Computed properties of TaNb3N4O4 (Cm)

TaNb3N4O4 was derived from TaNO (C2/m) by replacing 75% of the Ta by Nb in an ordered pattern.

Method
The geometry is from PBE (VASP, 520 eV cutoff) under symmetry constraints. Single-point runs followed with the hybrid HSE06@PBE (GPAW). Values from the machine-learned potential MACE-MPA-0 follow a separate relaxation.

Computing times, on virtual CPUs of a shared server
Method | k-points | One run
PBE (VASP) | 7×7×4 | not given
HSE06@PBE (GPAW) | 4×4×2 | 7.1 min on 6 CPUs
MACE-MPA-0 | n/a | under 1 s on 1 CPU
One run is the wall time to compute the 12-atom cell from scratch, at fixed geometry with those k-points, plus any analysis of its bands, orbitals and charges, which differs between methods.

Structure
The crystal is monoclinic (Cm). Its primitive cell in POSCAR format:
TaNb3N4O4
1.0
-2.0034 -1.9385 -6.2545
-2.0034 1.9385 -6.2545
6.7848 0 0.0002
N O Nb Ta
4 4 3 1
Direct
0.7586 0.7586 0.1461
0.2408 0.2408 0.853
0.4468 0.4468 0.1393
0.5527 0.5527 0.8608
0.6405 0.6405 0.5083
0.359 0.359 0.4917
0.8647 0.8647 0.7905
0.1323 0.1323 0.2095
0.6035 0.6035 0.2139
0.3982 0.3982 0.7862
0.3135 0.3135 0.1907
0.6893 0.6893 0.8099

Ta has 4 N at 1.93 to 2.18 and 1 O at 1.95 Å.

Stability
At 0 K, MACE-MPA-0 finds no imaginary vibration at the zone centre. Its PBE energy of mixing from TaNO and NbNO in the C2/m structure is +5 meV/atom.

Properties
Property | Method and value
Band gap (eV) | PBE gives 1.73, HSE06@PBE gives 3.01
Volume per atom (Å³) | PBE gives 13.71, MACE-MPA-0 gives 14.06
Bulk modulus (GPa) | MACE-MPA-0 gives 192
Harmonic-mean electron mass (m_e) | PBE gives 1.353

In PBE the gap is indirect; the valence edge is mainly N p; the conduction edge is mainly Nb d. Local-orbital PBEsol in the program SIESTA disagrees on the harmonic-mean electron mass, giving 0.865 m_e.